Relaxed structures: TaWMo2C4

One point defect at a time was put into TaWMo2C4: C vacancy (next to 6 Mo); Mo vacancy (site 2 of 2); Ta vacancy. The perfect cell has 32 atoms. Its lattice was held, and the atoms relaxed.

A neutral C vacancy (next to 6 Mo) in TaWMo2C4 (P3m1), 32-atom cell, relaxed in r2SCAN (VASP):
{"group": "P3m1", "cell": {"a": 5.889, "c": 11.369}, "sites": [["C", "1a", 0, 0, 0.1186], ["C", "1a", 0, 0, 0.3682], ["C", "1a", 0, 0, 0.6359], ["C", "3d", 0.0001, 0.5001, 0.3682], ["C", "3d", 0.5008, 0.0016, 0.8766], ["C", "3d", 0.5016, 0.0033, 0.1224], ["C", "3d", 0.502, 0.004, 0.6326], ["Mo", "1b", "1/3", "2/3", 0.7532], ["Mo", "1b", "1/3", "2/3", 0.9997], ["Mo", "3d", 0.3366, 0.1683, 0.7502], ["Mo", "3d", 0.3374, 0.1687, 0.0013], ["Ta", "1b", "1/3", "2/3", 0.4993], ["Ta", "3d", 0.3332, 0.1666, 0.5004], ["W", "1b", "1/3", "2/3", 0.2493], ["W", "3d", 0.3319, 0.1659, 0.248]]}

A neutral C vacancy (next to 6 Mo) in TaWMo2C4 (P3m1), 32-atom cell, relaxed in PBEsol (VASP):
{"group": "P3m1", "cell": {"a": 5.849, "c": 11.322}, "sites": [["C", "1a", 0, 0, 0.1194], ["C", "1a", 0, 0, 0.3685], ["C", "1a", 0, 0, 0.6348], ["C", "3d", 0.0002, 0.5001, 0.3684], ["C", "3d", 0.5009, 0.0018, 0.8765], ["C", "3d", 0.5017, 0.0033, 0.1221], ["C", "3d", 0.502, 0.004, 0.6328], ["Mo", "1b", "1/3", "2/3", 0.7533], ["Mo", "1b", "1/3", "2/3", 0.9996], ["Mo", "3d", 0.3351, 0.1675, 0.7505], ["Mo", "3d", 0.336, 0.168, 0.001], ["Ta", "1b", "1/3", "2/3", 0.4996], ["Ta", "3d", 0.3331, 0.1666, 0.5006], ["W", "1b", "1/3", "2/3", 0.2489], ["W", "3d", 0.3319, 0.1659, 0.2479]]}

A neutral Mo vacancy (site 2 of 2) in TaWMo2C4 (P3m1), 32-atom cell, relaxed in r2SCAN (VASP):
{"group": "P3m1", "cell": {"a": 5.889, "c": 11.369}, "sites": [["C", "1c", "2/3", "1/3", 0.1266], ["C", "1c", "2/3", "1/3", 0.3655], ["C", "1c", "2/3", "1/3", 0.6355], ["C", "1c", "2/3", "1/3", 0.8727], ["C", "3d", 0.165, 0.3301, 0.3701], ["C", "3d", 0.1663, 0.3326, 0.1209], ["C", "3d", 0.1761, 0.3523, 0.8816], ["C", "3d", 0.1794, 0.3588, 0.6297], ["Mo", "1a", 0, 0, 0.9915], ["Mo", "3d", 0.0151, 0.5075, 0.7507], ["Mo", "3d", 0.5001, 0.0002, 0.9982], ["Ta", "1a", 0, 0, 0.5099], ["Ta", "3d", 0.5017, 0.0035, 0.5005], ["W", "1a", 0, 0, 0.2484], ["W", "3d", 0, 0.5, 0.2475]]}

A neutral Mo vacancy (site 2 of 2) in TaWMo2C4 (P3m1), 32-atom cell, relaxed in PBEsol (VASP):
{"group": "P3m1", "cell": {"a": 5.849, "c": 11.322}, "sites": [["C", "1c", "2/3", "1/3", 0.126], ["C", "1c", "2/3", "1/3", 0.3658], ["C", "1c", "2/3", "1/3", 0.6354], ["C", "1c", "2/3", "1/3", 0.8732], ["C", "3d", 0.165, 0.33, 0.3702], ["C", "3d", 0.1661, 0.3322, 0.1207], ["C", "3d", 0.176, 0.352, 0.881], ["C", "3d", 0.1793, 0.3587, 0.63], ["Mo", "1a", 0, 0, 0.9915], ["Mo", "3d", 0.0128, 0.5064, 0.7511], ["Mo", "3d", 0.5001, 0.0002, 0.9982], ["Ta", "1a", 0, 0, 0.5099], ["Ta", "3d", 0.5015, 0.0029, 0.5006], ["W", "1a", 0, 0, 0.2482], ["W", "3d", 0.0001, 0.5, 0.2474]]}

A neutral Ta vacancy in TaWMo2C4 (P3m1), 32-atom cell, relaxed in r2SCAN (VASP):
{"group": "P3m1", "cell": {"a": 5.889, "c": 11.369}, "sites": [["C", "1c", "2/3", "1/3", 0.119], ["C", "1c", "2/3", "1/3", 0.3716], ["C", "1c", "2/3", "1/3", 0.6287], ["C", "1c", "2/3", "1/3", 0.8813], ["C", "3d", 0.1652, 0.3304, 0.1248], ["C", "3d", 0.1654, 0.3308, 0.8747], ["C", "3d", 0.1753, 0.3507, 0.3666], ["C", "3d", 0.1762, 0.3525, 0.634], ["Mo", "1a", 0, 0, 0.7446], ["Mo", "1a", 0, 0, 0.9994], ["Mo", "3d", 0.5002, 0.0004, 0.9995], ["Mo", "3d", 0.5007, 0.0014, 0.7505], ["Ta", "3d", 0.0155, 0.5078, 0.5004], ["W", "1a", 0, 0, 0.2551], ["W", "3d", 0.501, 0.0019, 0.2493]]}

A neutral Ta vacancy in TaWMo2C4 (P3m1), 32-atom cell, relaxed in PBEsol (VASP):
{"group": "P3m1", "cell": {"a": 5.849, "c": 11.322}, "sites": [["C", "1c", "2/3", "1/3", 0.1189], ["C", "1c", "2/3", "1/3", 0.3714], ["C", "1c", "2/3", "1/3", 0.6294], ["C", "1c", "2/3", "1/3", 0.8809], ["C", "3d", 0.1651, 0.3303, 0.1244], ["C", "3d", 0.1653, 0.3305, 0.8747], ["C", "3d", 0.1753, 0.3505, 0.3669], ["C", "3d", 0.1763, 0.3526, 0.6341], ["Mo", "1a", 0, 0, 0.745], ["Mo", "1a", 0, 0, 0.9993], ["Mo", "3d", 0.5001, 0.0002, 0.9994], ["Mo", "3d", 0.5008, 0.0015, 0.7509], ["Ta", "3d", 0.0139, 0.507, 0.5005], ["W", "1a", 0, 0, 0.2547], ["W", "3d", 0.5009, 0.0019, 0.2491]]}
